Relaxed structures: Cd2HgSe3

In Cd2HgSe3, a fraction x of the Hg atoms was replaced by Zn. Every composition used one cell of 12 atoms with 2 of these sites, and the atoms and the lattice relaxed.

Cd2HgSe3 (Cm), relaxed in r2SCAN (our DFT code):
{"group": "Cm", "cell": {"a": 7.534, "b": 4.354, "c": 10.637, "beta": 90.04}, "sites": [["Cd", "2a", 0.3333, 0, 0.6667], ["Cd", "2a", 0.5, 0.5, 0.9986], ["Hg", "2a", 0.1666, 0.5, 0.3339], ["Se", "2a", 0, 0, 0.2484], ["Se", "2a", 0.1667, 0.5, 0.5855], ["Se", "2a", 0.3334, 0, 0.9168]]}

Cd2HgSe3 (Cm), relaxed in PBEsol (our DFT code):
{"group": "Cm", "cell": {"a": 7.471, "b": 4.319, "c": 10.549, "beta": 90.06}, "sites": [["Cd", "2a", 0.3332, 0, 0.6668], ["Cd", "2a", 0.5, 0.5, 0.9987], ["Hg", "2a", 0.1667, 0.5, 0.3337], ["Se", "2a", 0.0001, 0, 0.2485], ["Se", "2a", 0.1666, 0.5, 0.5853], ["Se", "2a", 0.3334, 0, 0.917]]}

Cd2HgSe3 (Cm), relaxed in r2SCAN+rVV10 (our DFT code):
{"group": "Cm", "cell": {"a": 7.492, "b": 4.33, "c": 10.576, "beta": 90.05}, "sites": [["Cd", "2a", 0.3332, 0, 0.6666], ["Cd", "2a", 0.5, 0.5, 0.9986], ["Hg", "2a", 0.1668, 0.5, 0.3339], ["Se", "2a", 0.0001, 0, 0.2485], ["Se", "2a", 0.1666, 0.5, 0.5854], ["Se", "2a", 0.3333, 0, 0.9169]]}

Cd2HgSe3 (started in Cm), relaxed in HSE06 (our DFT code):
{"group": "P3m1", "cell": {"a": 4.355, "c": 10.65}, "sites": [["Cd", "1a", 0, 0, 0.999], ["Cd", "1c", "2/3", "1/3", 0.6666], ["Hg", "1b", "1/3", "2/3", 0.3338], ["Se", "1a", 0, 0, 0.2491], ["Se", "1b", "1/3", "2/3", 0.5848], ["Se", "1c", "2/3", "1/3", 0.9168]]}

Cd2HgSe3 (Cm), relaxed in HISS+SOC (our DFT code):
{"group": "Cm", "cell": {"a": 7.485, "b": 4.321, "c": 10.568, "beta": 90.01}, "sites": [["Cd", "2a", 0.1667, 0.5, 0.6662], ["Cd", "2a", 0.5, 0.5, 0.9995], ["Hg", "2a", 0.3334, 0, 0.3336], ["Se", "2a", 0.1666, 0.5, 0.9168], ["Se", "2a", 0.3333, 0, 0.5839], ["Se", "2a", 0.5, 0.5, 0.25]]}

Cd2HgSe3 (Cm), relaxed in LDA (CP2K):
{"group": "Cm", "cell": {"a": 7.415, "b": 4.287, "c": 10.47, "beta": 90.06}, "sites": [["Cd", "2a", 0.3332, 0, 0.6668], ["Cd", "2a", 0.4999, 0.5, 0.999], ["Hg", "2a", 0.1668, 0.5, 0.3335], ["Se", "2a", 0.0002, 0, 0.2488], ["Se", "2a", 0.1666, 0.5, 0.5849], ["Se", "2a", 0.3333, 0, 0.917]]}

Cd4ZnHgSe6 (Cm), relaxed in PBEsol (our DFT code):
{"group": "Cm", "cell": {"a": 22.112, "b": 4.248, "c": 7.37, "beta": 109.42}, "sites": [["Cd", "2a", 0.0016, 0, 0.9989], ["Cd", "2a", 0.0028, 0.5, 0.5044], ["Cd", "2a", 0.3317, 0, 0.6689], ["Cd", "2a", 0.3321, 0.5, 0.1607], ["Hg", "2a", 0.1654, 0.5, 0.3363], ["Se", "2a", 0.1272, 0, 0.109], ["Se", "2a", 0.1297, 0.5, 0.6482], ["Se", "2a", 0.2844, 0, 0.9513], ["Se", "2a", 0.2922, 0.5, 0.4575], ["Se", "2a", 0.4573, 0, 0.7908], ["Se", "2a", 0.4588, 0.5, 0.2907], ["Zn", "2a", 0.1668, 0, 0.8334]]}

Cd4ZnHgSe6 (Cm), relaxed in r2SCAN+rVV10 (our DFT code):
{"group": "Cm", "cell": {"a": 22.168, "b": 4.255, "c": 7.394, "beta": 109.4}, "sites": [["Cd", "2a", 0.0019, 0, 0.9988], ["Cd", "2a", 0.0029, 0.5, 0.505], ["Cd", "2a", 0.3314, 0, 0.668], ["Cd", "2a", 0.3323, 0.5, 0.1604], ["Hg", "2a", 0.1649, 0.5, 0.3374], ["Se", "2a", 0.1274, 0, 0.1085], ["Se", "2a", 0.1298, 0.5, 0.6498], ["Se", "2a", 0.2843, 0, 0.9507], ["Se", "2a", 0.292, 0.5, 0.4563], ["Se", "2a", 0.4571, 0, 0.7905], ["Se", "2a", 0.459, 0.5, 0.2906], ["Zn", "2a", 0.1671, 0, 0.834]]}

Cd4ZnHgSe6 (Cm), relaxed in HSE06 (our DFT code):
{"group": "Cm", "cell": {"a": 22.332, "b": 4.29, "c": 7.444, "beta": 109.39}, "sites": [["Cd", "2a", 0.0015, 0, 0.9991], ["Cd", "2a", 0.0026, 0.5, 0.5041], ["Cd", "2a", 0.3318, 0, 0.6684], ["Cd", "2a", 0.3319, 0.5, 0.1612], ["Hg", "2a", 0.1656, 0.5, 0.3357], ["Se", "2a", 0.1271, 0, 0.1104], ["Se", "2a", 0.1295, 0.5, 0.6463], ["Se", "2a", 0.2848, 0, 0.9515], ["Se", "2a", 0.292, 0.5, 0.4577], ["Se", "2a", 0.4574, 0, 0.791], ["Se", "2a", 0.4587, 0.5, 0.2908], ["Zn", "2a", 0.167, 0, 0.8337]]}

Cd4ZnHgSe6 (Cm), relaxed in HISS+SOC (our DFT code):
{"group": "Cm", "cell": {"a": 22.183, "b": 4.259, "c": 7.389, "beta": 109.39}, "sites": [["Cd", "2a", 0.1682, 0, 0.8387], ["Cd", "2a", 0.1683, 0.5, 0.3318], ["Cd", "2a", 0.4972, 0, 0.4958], ["Cd", "2a", 0.4983, 0.5, 0.0005], ["Hg", "2a", 0.3345, 0, 0.6644], ["Se", "2a", 0.0414, 0, 0.7092], ["Se", "2a", 0.0426, 0.5, 0.209], ["Se", "2a", 0.2084, 0, 0.5428], ["Se", "2a", 0.2153, 0.5, 0.0485], ["Se", "2a", 0.3703, 0, 0.3544], ["Se", "2a", 0.3726, 0.5, 0.8885], ["Zn", "2a", 0.3329, 0.5, 0.1663]]}

Cd4ZnHgSe6 (Cm), relaxed in LDA (CP2K):
{"group": "Cm", "cell": {"a": 21.949, "b": 4.215, "c": 7.313, "beta": 109.41}, "sites": [["Cd", "2a", 0.0019, 0, 0.9991], ["Cd", "2a", 0.0029, 0.5, 0.5046], ["Cd", "2a", 0.3316, 0, 0.669], ["Cd", "2a", 0.3322, 0.5, 0.1607], ["Hg", "2a", 0.1651, 0.5, 0.3363], ["Se", "2a", 0.1274, 0, 0.109], ["Se", "2a", 0.1298, 0.5, 0.6486], ["Se", "2a", 0.2841, 0, 0.9511], ["Se", "2a", 0.292, 0.5, 0.4571], ["Se", "2a", 0.4573, 0, 0.7908], ["Se", "2a", 0.4589, 0.5, 0.2907], ["Zn", "2a", 0.1667, 0, 0.8328]]}
